Relaxed structures: MoP2

The amount of As in MoP2 was varied, by putting it in place of one Mo atom in cells of 36, 24 and 12 atoms. In each cell the atoms and the lattice relaxed.

MoP2 (Cmc21), relaxed in revTPSS (VASP):
{"group": "Cmc2_1", "cell": {"a": 3.134, "b": 11.192, "c": 4.96}, "sites": [["Mo", "4a", 0, 0.0926, 0.502], ["P", "4a", 0, 0.2969, 0.3022], ["P", "4a", 0, 0.4298, 0.618]]}

As substituting for Mo in MoP2 (Cmc21), 8.33% As, relaxed in r2SCAN (our DFT code):
36
Lattice="-4.7916 5.6325 4.9928 -4.7916 -5.6325 -4.9928 -4.7916 -5.6656 5.03" pbc="T T T"
P -6.389 -6.47 -3.061
Mo -4.839 -4.634 -2.474
P -7.99 -2.28 -1.505
P -4.787 -2.28 -1.505
P -6.389 -4.899 -0.557
Mo -7.993 -6.71 0.042
Mo -6.389 -1.077 0.019
Mo -3.185 -1.078 0.01
P -8.169 -8.998 0.993
P -9.602 -3.439 0.973
P -6.389 -3.404 1.011
P -3.176 -3.439 0.973
P -6.389 -6.35 1.912
P -8.076 -0.858 1.871
P -4.701 -0.858 1.871
P -9.582 -6.437 1.969
As -6.389 1.559 2.209
Mo -11.18 -4.618 2.548
Mo -7.99 -4.587 2.542
Mo -4.788 -4.587 2.542
Mo -3.147 0.998 2.519
P -11.18 -2.301 3.526
P -7.963 -2.258 3.508
P -4.815 -2.258 3.508
P -6.389 3.529 3.47
P -6.389 -4.878 4.439
P -8.002 0.663 4.404
P -4.775 0.663 4.404
P -12.741 -4.909 4.458
P -9.62 -4.909 4.458
Mo -9.576 -1.077 5.035
Mo -4.801 4.554 5.003
Mo -6.389 -1.096 5.087
P -9.4 -3.366 5.986
P -6.389 -3.423 6.023
P -7.987 -0.804 6.962

As substituting for Mo in MoP2 (Cmc21), 8.33% As, relaxed in PBEsol (our DFT code):
36
Lattice="-4.731 5.5932 4.95 -4.731 -5.5932 -4.95 -4.731 -5.6233 4.9836" pbc="T T T"
P -6.308 -6.435 -3.037
Mo -4.778 -4.598 -2.455
P -7.888 -2.293 -1.481
P -4.728 -2.293 -1.481
P -6.308 -4.849 -0.546
Mo -7.895 -6.653 0.038
Mo -6.308 -1.055 0.015
Mo -3.146 -1.063 0.003
P -8.088 -8.905 0.979
P -9.479 -3.381 0.969
P -3.137 -3.381 0.969
P -6.308 -3.34 1.009
P -6.308 -6.336 1.91
P -7.969 -0.852 1.859
P -4.647 -0.852 1.859
P -9.46 -6.397 1.952
As -6.308 1.455 2.143
Mo -11.039 -4.581 2.518
Mo -7.888 -4.555 2.511
Mo -4.728 -4.555 2.511
Mo -3.107 0.995 2.495
P -11.039 -2.307 3.509
P -7.863 -2.267 3.487
P -4.753 -2.267 3.487
P -6.308 3.437 3.466
P -12.594 -4.853 4.406
P -9.484 -4.853 4.406
P -6.308 -4.831 4.398
P -7.886 0.68 4.353
P -4.73 0.68 4.353
Mo -9.452 -1.06 4.988
Mo -6.308 -1.079 5.035
Mo -4.739 4.53 4.953
P -9.259 -3.312 5.929
P -6.308 -3.364 5.978
P -7.887 -0.803 6.902

As substituting for Mo in MoP2 (Cmc21), 8.33% As, relaxed in HSE06 (our DFT code):
36
Lattice="-4.7462 5.5895 4.9506 -4.7462 -5.5895 -4.9506 -4.7462 -5.6264 4.992" pbc="T T T"
P -6.328 -6.425 -3.036
Mo -4.79 -4.603 -2.455
P -7.916 -2.274 -1.49
P -4.741 -2.274 -1.49
P -6.328 -4.862 -0.551
Mo -7.918 -6.655 0.044
Mo -6.328 -1.065 0.017
Mo -3.155 -1.065 0.008
P -8.1 -8.921 0.988
P -9.512 -3.4 0.971
P -6.328 -3.368 1.007
P -3.145 -3.4 0.971
P -6.328 -6.31 1.903
P -7.998 -0.855 1.858
P -4.659 -0.855 1.858
P -9.488 -6.391 1.955
As -6.328 1.523 2.172
Mo -11.074 -4.588 2.528
Mo -7.915 -4.557 2.523
Mo -4.742 -4.557 2.523
Mo -3.12 0.987 2.495
P -6.328 3.482 3.446
P -11.074 -2.295 3.504
P -7.888 -2.253 3.489
P -4.769 -2.253 3.489
P -12.622 -4.872 4.423
P -9.527 -4.872 4.423
P -6.328 -4.841 4.404
P -7.925 0.661 4.365
P -4.732 0.661 4.365
Mo -9.485 -1.066 4.994
Mo -6.328 -1.083 5.045
Mo -4.756 4.524 4.959
P -9.302 -3.332 5.939
P -6.328 -3.388 5.983
P -7.915 -0.801 6.906

As substituting for Mo in MoP2 (Cmc21), 12.5% As, relaxed in r2SCAN (our DFT code):
24
Lattice="4.8296 -5.676 0.0279 1.6097 5.651 4.9826 -1.608 -5.6992 5.0362" pbc="T T T"
P 3.038 -3.378 1
P 1.71 -0.847 1.901
As 4.836 -4.075 2.269
Mo 1.535 -4.677 2.562
P 1.574 -2.299 3.503
P 4.825 -2.096 3.5
P 3.243 -7.988 3.557
P 3.214 -5.018 4.4
P 1.633 0.655 4.401
P -0.052 -4.963 4.489
P 4.888 0.721 4.465
Mo 3.209 -1.125 5.044
Mo 1.62 4.551 5.022
Mo 1.591 -6.778 5.051
Mo 0.026 -1.106 5.066
P 3.262 -3.497 5.986
P 0.187 -3.401 5.999
P 1.57 2.177 5.969
P 3.237 -6.428 6.914
P 4.71 -0.909 6.915
P 1.585 -0.843 6.966
Mo 1.672 -4.678 7.578
Mo 4.845 -4.666 7.56
P 1.627 -2.338 8.525

As substituting for Mo in MoP2 (Cmc21), 12.5% As, relaxed in PBEsol (our DFT code):
24
Lattice="4.7661 -5.6302 0.0258 1.5886 5.607 4.9434 -1.5856 -5.6506 4.9912" pbc="T T T"
P 2.978 -3.318 0.988
P 1.679 -0.837 1.889
As 4.772 -4.125 2.218
Mo 1.516 -4.63 2.531
P 3.2 -7.947 3.538
P 1.557 -2.304 3.481
P 4.762 -2.138 3.495
P 3.186 -4.956 4.355
P -0.041 -4.904 4.443
P 1.597 0.673 4.351
P 4.811 0.73 4.423
Mo 1.577 -6.711 4.999
Mo 0.024 -1.087 5.019
Mo 3.163 -1.103 4.997
Mo 1.598 4.527 4.985
P 3.223 -3.431 5.945
P 0.208 -3.344 5.947
P 1.546 2.198 5.925
P 3.194 -6.404 6.866
P 4.66 -0.893 6.864
P 1.567 -0.839 6.906
Mo 1.654 -4.638 7.506
Mo 4.779 -4.625 7.494
P 1.606 -2.342 8.461

As substituting for Mo in MoP2 (Cmc21), 12.5% As, relaxed in HSE06 (our DFT code):
24
Lattice="4.7873 -5.6303 0.0297 1.595 5.6032 4.9413 -1.5935 -5.6548 4.9988" pbc="T T T"
P 3.002 -3.338 0.992
P 1.69 -0.841 1.887
As 4.792 -4.071 2.23
Mo 1.526 -4.642 2.541
P 3.215 -7.932 3.539
P 1.562 -2.291 3.482
P 4.78 -2.104 3.478
P 3.189 -4.973 4.366
P 1.614 0.654 4.36
P 4.839 0.715 4.428
P -0.046 -4.92 4.452
Mo 1.581 -6.717 5.014
Mo 0.024 -1.092 5.027
Mo 3.178 -1.111 5.004
Mo 1.605 4.519 4.98
P 3.234 -3.457 5.948
P 1.554 2.169 5.926
P 0.194 -3.366 5.954
P 3.206 -6.388 6.867
P 4.675 -0.901 6.862
P 1.574 -0.841 6.91
Mo 1.655 -4.648 7.519
Mo 4.801 -4.636 7.503
P 1.615 -2.331 8.463

As substituting for Mo in MoP2 (Cmc21), 25% As, relaxed in r2SCAN (our DFT code):
12
Lattice="1.642 5.7295 -0.0588 -3.2924 -0.0502 5.051 3.2995 -0.0568 5.0557" pbc="T T T"
Mo -0.032 0.919 2.573
P -0.01 3.325 3.533
P -1.59 0.573 4.504
P 1.562 0.593 4.508
Mo -1.683 4.541 5.094
Mo 1.67 4.528 5.054
P -1.815 2.183 6.006
P 1.802 2.172 6.008
P -0.023 4.933 6.842
P 3.367 4.717 6.951
As 0.01 1.592 7.34
P 0.05 3.597 8.496

As substituting for Mo in MoP2 (Cmc21), 25% As, relaxed in PBEsol (our DFT code):
12
Lattice="1.6227 5.6734 -0.0501 -3.2384 -0.0468 5.0104 3.2486 -0.0454 5.0172" pbc="T T T"
Mo -0.035 0.926 2.558
P -0.008 3.272 3.528
P 1.57 0.613 4.447
P -1.593 0.593 4.458
Mo 1.648 4.508 5.018
Mo -1.645 4.509 5.061
P 1.807 2.196 5.948
P -1.807 2.194 5.968
P -0.007 4.883 6.812
P 3.302 4.694 6.913
As 0.026 1.512 7.266
P 0.06 3.525 8.455

As substituting for Mo in MoP2 (Cmc21), 25% As, relaxed in WC (GPAW):
12
Lattice="1.6283 5.687 -0.0473 -3.2498 -0.0442 5.0261 3.2611 -0.0433 5.0335" pbc="T T T"
Mo -0.034 0.931 2.568
P -0.008 3.284 3.541
P -1.597 0.595 4.472
P 1.573 0.618 4.464
Mo 1.657 4.519 5.037
Mo -1.654 4.52 5.079
P -1.812 2.198 5.985
P 1.813 2.201 5.971
P -0.008 4.899 6.831
P 3.316 4.709 6.937
As 0.025 1.521 7.294
P 0.06 3.544 8.482

As substituting for Mo in MoP2 (Cmc21), 25% As, relaxed in revTPSS (VASP):
12
Lattice="1.633 5.6969 -0.0511 -3.2533 -0.0494 5.0183 3.2674 -0.0459 5.0276" pbc="T T T"
Mo -0.032 0.923 2.563
P -0.004 3.294 3.532
P -1.598 0.602 4.476
P 1.583 0.623 4.458
Mo 1.663 4.537 5.022
Mo -1.655 4.536 5.069
P -1.807 2.201 5.981
P 1.818 2.205 5.958
P -0.009 4.884 6.83
P 3.32 4.715 6.936
As 0.031 1.501 7.255
P 0.061 3.522 8.467

As substituting for Mo in MoP2 (Cmc21), 25% As, relaxed in HSE06 (our DFT code):
12
Lattice="1.631 5.6796 -0.0594 -3.2651 -0.0522 5.0083 3.2723 -0.0559 5.0131" pbc="T T T"
Mo -0.032 0.91 2.554
P -0.013 3.291 3.507
P -1.583 0.571 4.461
P 1.557 0.591 4.462
Mo 1.657 4.496 5.01
Mo -1.662 4.508 5.05
P -1.807 2.173 5.96
P 1.797 2.165 5.955
P -0.018 4.882 6.792
P 3.333 4.683 6.891
As 0.013 1.548 7.262
P 0.053 3.543 8.432
